Relaxed structures: In2PAs

One point defect at a time was put into In2PAs: P vacancy (site 3 of 3); As vacancy (site 3 of 3). The perfect cell has 24 atoms. Its lattice was held, and the atoms relaxed.

In2PAs (Pmm2), relaxed in PBE (VASP):
{"group": "Pmm2", "cell": {"a": 4.296, "b": 4.297, "c": 18.212}, "sites": [["As", "1b", 0, 0.5, 0.4186], ["As", "1b", 0, 0.5, 0.7521], ["As", "1c", 0.5, 0, 0.2459], ["In", "1a", 0, 0, 0.3323], ["In", "1a", 0, 0, 0.666], ["In", "1a", 0, 0, 0.9989], ["In", "1d", 0.5, 0.5, 0.1595], ["In", "1d", 0.5, 0.5, 0.505], ["In", "1d", 0.5, 0.5, 0.8384], ["P", "1b", 0, 0.5, 0.0792], ["P", "1c", 0.5, 0, 0.5855], ["P", "1c", 0.5, 0, 0.9187]]}

A neutral P vacancy (site 3 of 3) in In2PAs (Pmm2), 24-atom cell, spin-polarized, relaxed in PBE (VASP):
23
Lattice="-4.2964 4.2968 0 -4.2964 -4.2968 0 4.2964 0 18.2116" pbc="T T T"
In -8.31 0.042 0.149
In -4.014 -0.05 0.149
P -4.441 2.145 1.463
In -2.732 -2.152 2.198
In -2.775 2.145 3.367
As -2.283 -0.239 4.319
As -6.58 0.231 4.319
In -4.412 -0.017 5.962
In -0.115 0.009 5.962
As -4.361 -2.152 7.572
As -4.314 2.145 7.551
In -2.159 -2.152 9.143
In -2.175 2.145 9.19
P -2.107 -0.016 10.654
P 2.19 0.008 10.654
In -4.237 0.007 12.151
In 0.059 -0.015 12.151
As 0.124 2.145 13.731
As 0.163 -2.152 13.757
In -2.008 -2.152 15.307
In -1.96 2.145 15.387
P -1.889 -0.046 16.843
P 2.407 0.039 16.843

A neutral As vacancy (site 3 of 3) in In2PAs (Pmm2), 24-atom cell, relaxed in PBE (VASP):
23
Lattice="-4.2964 4.2968 0 -4.2964 -4.2968 0 4.2964 0 18.2116" pbc="T T T"
P -4.346 -2.146 1.403
P -4.372 2.151 1.394
In -2.193 -2.146 2.907
In -2.201 2.151 2.884
As -6.423 -0.004 4.489
As -2.127 0.009 4.489
In -4.259 -0.023 6.095
In 0.037 0.028 6.095
As -4.179 -2.146 7.722
As -4.199 2.151 7.658
In -1.979 -2.146 9.32
In -2.069 2.151 9.278
P -1.936 0.028 10.794
P 2.36 -0.023 10.794
In -4.062 -0.143 12.312
In 0.234 0.148 12.312
As -0.109 -2.146 13.681
In -2.676 -2.146 14.723
In -2.636 2.151 15.597
P -2.271 -0.14 16.605
P 2.025 0.145 16.605
In -0.112 -0.001 18.127
In 4.185 0.006 18.127
